Relaxed structures: Pd

Films of Pd with (001) faces were cut to different thicknesses. Each has the bulk's composition, and bare surfaces. The in-plane lattice was held at the bulk's, and all atoms relaxed.

The (001) surface of Pd (Fm-3m), 3.9 Å film, relaxed in PBEsol (GPAW):
2
Lattice="2.7414 0 0 0 2.7414 0 0 0 14.9385" pbc="T T F"
Pd 1.371 1.371 6.533
Pd 0 0 8.406

The (001) surface of Pd (Fm-3m), 15.5 Å film, relaxed in PBEsol (GPAW):
8
Lattice="2.7414 0 0 0 2.7414 0 0 0 26.5694" pbc="T T F"
Pd 1.371 1.371 6.524
Pd 0 0 8.435
Pd 1.371 1.371 10.373
Pd 0 0 12.314
Pd 1.371 1.371 14.255
Pd 0 0 16.197
Pd 1.371 1.371 18.134
Pd 0 0 20.046

The (001) surface of Pd (Fm-3m), 21.3 Å film, relaxed in PBEsol (GPAW):
11
Lattice="2.7414 0 0 0 2.7414 0 0 0 32.3849" pbc="T T F"
Pd 1.371 1.371 6.526
Pd 0 0 8.436
Pd 1.371 1.371 10.372
Pd 0 0 12.309
Pd 1.371 1.371 14.25
Pd 0 0 16.192
Pd 1.371 1.371 18.135
Pd 0 0 20.076
Pd 1.371 1.371 22.013
Pd 0 0 23.949
Pd 1.371 1.371 25.859
